Relaxed structures: Mg3Pd3Ga2

Films of Mg3Pd3Ga2 with (001) faces were cut to different thicknesses. Each has the bulk's composition, and bare surfaces. Indices refer to the conventional cell of the ordered crystal (Cmcm). The in-plane lattice was held at the bulk's, and all atoms relaxed.

Mg3Pd3Ga2 (Cmcm), relaxed in PBEsol:
{"group": "Cmcm", "cell": {"a": 4.162, "b": 9.911, "c": 13.052}, "sites": [["Ga", "8f", 0, 0.26, 0.0997], ["Mg", "4c", 0, 0.1835, 0.75], ["Mg", "8f", 0, 0.4415, 0.6107], ["Pd", "4c", 0, 0.1001, 0.25], ["Pd", "8f", 0, 0.1113, 0.5577]]}

The (001) surface of Mg3Pd3Ga2 (Cmcm), 6.5 Å film, relaxed in r2SCAN:
8
Lattice="4.1823 0 0 -2.0912 4.9708 0 0 0 18.0213" pbc="T T F"
Pd 2.091 3.873 6.615
Ga 0 2.556 6.974
Mg 2.091 0.551 7.254
Pd 0 1.05 9.011
Mg 2.091 3.139 9.011
Mg 2.091 0.551 10.767
Ga 0 2.556 11.048
Pd 2.091 3.873 11.406

The (001) surface of Mg3Pd3Ga2 (Cmcm), 6.5 Å film, relaxed in PBEsol:
8
Lattice="4.1615 0 0 -2.0807 4.9567 0 0 0 18.0213" pbc="T T F"
Pd 2.081 3.874 6.621
Ga 0 2.55 6.971
Mg 2.081 0.543 7.266
Pd 0 1.037 9.011
Mg 2.081 3.126 9.011
Mg 2.081 0.543 10.755
Ga 0 2.55 11.05
Pd 2.081 3.874 11.401

The (001) surface of Mg3Pd3Ga2 (Cmcm), 13.1 Å film, relaxed in r2SCAN:
16
Lattice="4.1823 0 0 -2.0912 4.9708 0 0 0 24.5531" pbc="T T F"
Pd 2.091 3.747 6.616
Ga 0 2.437 6.959
Mg 2.091 0.447 7.28
Pd 0 0.954 9.02
Mg 2.091 3.085 9.026
Mg 2.091 0.568 10.847
Ga 0 2.581 10.94
Pd 2.091 3.845 11.54
Pd 0 1.126 13.013
Ga 2.091 2.39 13.613
Mg 0 4.402 13.706
Mg 0 1.886 15.527
Pd 2.091 4.017 15.533
Mg 0 4.523 17.273
Ga 2.091 2.534 17.595
Pd 0 1.223 17.937

The (001) surface of Mg3Pd3Ga2 (Cmcm), 13.1 Å film, relaxed in PBEsol:
16
Lattice="4.1615 0 0 -2.0807 4.9567 0 0 0 24.5531" pbc="T T F"
Pd 2.081 3.749 6.636
Ga 0 2.428 6.972
Mg 2.081 0.435 7.299
Pd 0 0.934 9.031
Mg 2.081 3.068 9.039
Mg 2.081 0.56 10.85
Ga 0 2.566 10.947
Pd 2.081 3.84 11.544
Pd 0 1.116 13.009
Ga 2.081 2.391 13.606
Mg 0 4.397 13.703
Mg 0 1.889 15.514
Pd 2.081 4.023 15.522
Mg 0 4.522 17.254
Ga 2.081 2.529 17.581
Pd 0 1.208 17.917

The (001) surface of Mg3Pd3Ga2 (Cmcm), 19.6 Å film, relaxed in r2SCAN:
24
Lattice="4.1823 0 0 -2.0912 4.9708 0 0 0 31.0849" pbc="T T F"
Pd 2.091 3.796 6.608
Ga 0 2.487 6.942
Mg 2.091 0.491 7.28
Pd 0 1.001 9.005
Mg 2.091 3.126 9.018
Mg 2.091 0.612 10.845
Ga 0 2.618 10.933
Pd 2.091 3.896 11.523
Pd 0 1.162 13.013
Ga 2.091 2.42 13.578
Mg 0 4.43 13.739
Mg 0 1.844 15.542
Pd 2.091 3.993 15.542
Mg 0 4.43 17.346
Ga 2.091 2.42 17.507
Pd 0 1.162 18.072
Pd 2.091 3.896 19.562
Mg 2.091 0.612 20.24
Ga 0 2.618 20.152
Pd 0 1.001 22.08
Mg 2.091 3.126 22.067
Mg 2.091 0.491 23.805
Ga 0 2.487 24.143
Pd 2.091 3.796 24.477

The (001) surface of Mg3Pd3Ga2 (Cmcm), 19.6 Å film, relaxed in PBEsol:
24
Lattice="4.1615 0 0 -2.0807 4.9567 0 0 0 31.0849" pbc="T T F"
Pd 2.081 3.795 6.641
Ga 0 2.476 6.971
Mg 2.081 0.477 7.317
Pd 0 0.983 9.033
Mg 2.081 3.111 9.045
Mg 2.081 0.607 10.864
Ga 0 2.608 10.956
Pd 2.081 3.893 11.541
Pd 0 1.155 13.024
Ga 2.081 2.42 13.587
Mg 0 4.424 13.745
Mg 0 1.848 15.542
Pd 2.081 4.003 15.542
Mg 0 4.424 17.34
Ga 2.081 2.42 17.498
Pd 0 1.155 18.061
Pd 2.081 3.893 19.544
Ga 0 2.608 20.129
Mg 2.081 0.607 20.22
Mg 2.081 3.111 22.04
Pd 0 0.983 22.052
Mg 2.081 0.477 23.768
Ga 0 2.476 24.114
Pd 2.081 3.795 24.444
